Relaxed structures: Sn2Se3S

In Sn2Se3S, every Sn atom was replaced by Ti or Zr. Each began in the structure of Sn2Se3S, and the atoms and the lattice relaxed within its symmetry.

Sn2Se3S (Cm), relaxed in r2SCAN+rVV10 (VASP):
{"group": "Cm", "cell": {"a": 13.983, "b": 3.787, "c": 6.559, "beta": 117.9}, "sites": [["S", "2a", 0.1177, 0.5, 0.2843], ["Se", "2a", 0.1312, 0, 0.798], ["Se", "2a", 0.3734, 0.5, 0.2081], ["Se", "2a", 0.3737, 0, 0.7057], ["Sn", "2a", 0.0015, 0, 0.0034], ["Sn", "2a", 0.0024, 0.5, 0.5004]]}

Sn2Se3S (Cm), relaxed in LDA (SIESTA):
{"group": "Cm", "cell": {"a": 13.093, "b": 3.81, "c": 6.591, "beta": 119.96}, "sites": [["S", "2a", 0.1292, 0.5, 0.2936], ["Se", "2a", 0.1441, 0, 0.8117], ["Se", "2a", 0.3609, 0, 0.6915], ["Se", "2a", 0.3615, 0.5, 0.1994], ["Sn", "2a", 0.0002, 0, 0.0027], ["Sn", "2a", 0.0041, 0.5, 0.5011]]}

Ti2Se3S (Cm), relaxed in r2SCAN+rVV10 (VASP):
{"group": "Cm", "cell": {"a": 13.505, "b": 3.511, "c": 6.08, "beta": 116.72}, "sites": [["S", "2a", 0.1145, 0.5, 0.28], ["Se", "2a", 0.1296, 0, 0.7972], ["Se", "2a", 0.3739, 0.5, 0.2096], ["Se", "2a", 0.3748, 0, 0.706], ["Ti", "2a", 0.0036, 0, 0.0075], ["Ti", "2a", 0.0037, 0.5, 0.4997]]}

Ti2Se3S (Cm), relaxed in LDA (SIESTA):
{"group": "Cm", "cell": {"a": 12.906, "b": 3.421, "c": 5.933, "beta": 117.24}, "sites": [["S", "2a", 0.3773, 0, 0.7119], ["Se", "2a", 0.1335, 0.5, 0.3017], ["Se", "2a", 0.1349, 0, 0.7989], ["Se", "2a", 0.3622, 0.5, 0.1954], ["Ti", "2a", 0.496, 0.5, 0.9908], ["Ti", "2a", 0.4961, 0, 0.5013]]}

Zr2Se3S (Cm), relaxed in r2SCAN+rVV10 (VASP):
{"group": "Cm", "cell": {"a": 13.888, "b": 3.762, "c": 6.513, "beta": 117.96}, "sites": [["S", "2a", 0.1162, 0.5, 0.9501], ["Se", "2a", 0.1313, 0, 0.4642], ["Se", "2a", 0.3726, 0.5, 0.5377], ["Se", "2a", 0.3735, 0, 0.0416], ["Zr", "2a", 0.0029, 0.5, 0.5055], ["Zr", "2a", 0.0035, 0, 0.0009]]}

Zr2Se3S (Cm), relaxed in LDA (SIESTA):
{"group": "Cm", "cell": {"a": 13.328, "b": 3.672, "c": 6.358, "beta": 118.47}, "sites": [["S", "2a", 0.1234, 0.5, 0.2897], ["Se", "2a", 0.1388, 0, 0.8055], ["Se", "2a", 0.3648, 0.5, 0.1997], ["Se", "2a", 0.366, 0, 0.6982], ["Zr", "2a", 0.0028, 0.5, 0.4996], ["Zr", "2a", 0.0043, 0, 0.0073]]}

Zr2Se3S (Cm), held on the lattice of Sn2Se3S, relaxed in PBE+D3(BJ) (VASP):
{"group": "Cm", "cell": {"a": 13.61, "b": 3.8, "c": 6.571, "beta": 118.67}, "sites": [["S", "2a", 0.118, 0.5, 0.2833], ["Se", "2a", 0.134, 0, 0.8002], ["Se", "2a", 0.3698, 0.5, 0.2057], ["Se", "2a", 0.3709, 0, 0.7036], ["Zr", "2a", 0.003, 0.5, 0.5], ["Zr", "2a", 0.0042, 0, 0.007]]}

Zr2Se3S (Cm), held on the lattice of Sn2Se3S, relaxed in r2SCAN+rVV10 (VASP):
{"group": "Cm", "cell": {"a": 13.996, "b": 3.786, "c": 6.557, "beta": 117.86}, "sites": [["S", "2a", 0.1143, 0.5, 0.2802], ["Se", "2a", 0.1295, 0, 0.7965], ["Se", "2a", 0.3744, 0.5, 0.2097], ["Se", "2a", 0.3754, 0, 0.7076], ["Zr", "2a", 0.0029, 0.5, 0.5], ["Zr", "2a", 0.0035, 0, 0.006]]}

Zr2Se3S (Cm), held on the lattice of Sn2Se3S, relaxed in LDA (SIESTA):
{"group": "Cm", "cell": {"a": 13.093, "b": 3.812, "c": 6.589, "beta": 119.96}, "sites": [["S", "2a", 0.3788, 0, 0.7135], ["Se", "2a", 0.132, 0.5, 0.2991], ["Se", "2a", 0.1336, 0, 0.7975], ["Se", "2a", 0.3633, 0.5, 0.1976], ["Zr", "2a", 0.4953, 0.5, 0.9916], ["Zr", "2a", 0.4969, 0, 0.5007]]}
